Relaxed structures: Co3Ni4Cu

Biaxial strain was applied to Co3Ni4Cu in the (10-10) plane. Positive strain is tensile. The atoms and the rest of the lattice relaxed, so that the only stress is the imposed one.

Co3Ni4Cu (P3m1), -1% biaxial strain in the (10-10) plane, spin-polarized, relaxed in PBEsol (VASP):
{"group": "Cm", "cell": {"a": 4.289, "b": 2.432, "c": 15.927, "beta": 90.01}, "sites": [["Co", "2a", 0.1685, 0.5, 0.5634], ["Co", "2a", 0.169, 0.5, 0.3167], ["Co", "2a", 0.4981, 0.5, 0.9355], ["Cu", "2a", 0.4974, 0.5, 0.1873], ["Ni", "2a", 0.1682, 0.5, 0.8126], ["Ni", "2a", 0.1687, 0.5, 0.0583], ["Ni", "2a", 0.498, 0.5, 0.6867], ["Ni", "2a", 0.4989, 0.5, 0.4396]]}

Co3Ni4Cu (P3m1), -2% biaxial strain in the (10-10) plane, spin-polarized, relaxed in PBEsol (VASP):
{"group": "Cm", "cell": {"a": 4.326, "b": 2.407, "c": 15.766, "beta": 90.01}, "sites": [["Co", "2a", 0.1703, 0.5, 0.5634], ["Co", "2a", 0.1713, 0.5, 0.3165], ["Co", "2a", 0.4961, 0.5, 0.9356], ["Cu", "2a", 0.4947, 0.5, 0.1872], ["Ni", "2a", 0.1699, 0.5, 0.8127], ["Ni", "2a", 0.1707, 0.5, 0.0585], ["Ni", "2a", 0.4959, 0.5, 0.6868], ["Ni", "2a", 0.4977, 0.5, 0.4394]]}

Co3Ni4Cu (P3m1), -3% biaxial strain in the (10-10) plane, spin-polarized, relaxed in PBEsol (VASP):
{"group": "Cm", "cell": {"a": 4.367, "b": 2.383, "c": 15.605, "beta": 90.01}, "sites": [["Co", "2a", 0.1722, 0.5, 0.5634], ["Co", "2a", 0.1734, 0.5, 0.3162], ["Co", "2a", 0.4943, 0.5, 0.9357], ["Cu", "2a", 0.492, 0.5, 0.1872], ["Ni", "2a", 0.1719, 0.5, 0.8127], ["Ni", "2a", 0.1729, 0.5, 0.0587], ["Ni", "2a", 0.4938, 0.5, 0.6868], ["Ni", "2a", 0.4962, 0.5, 0.4393]]}

Co3Ni4Cu (P3m1), -3% biaxial strain in the (10-10) plane, other dimensions held, spin-polarized, relaxed in PBEsol (VASP):
{"group": "Cm", "cell": {"a": 4.255, "b": 2.383, "c": 15.605, "beta": 90.0}, "sites": [["Co", "2a", 0.1697, 0.5, 0.4367], ["Co", "2a", 0.1706, 0.5, 0.6839], ["Co", "2a", 0.4968, 0.5, 0.0642], ["Cu", "2a", 0.4955, 0.5, 0.8127], ["Ni", "2a", 0.1695, 0.5, 0.1874], ["Ni", "2a", 0.1702, 0.5, 0.9411], ["Ni", "2a", 0.4964, 0.5, 0.3132], ["Ni", "2a", 0.498, 0.5, 0.5608]]}
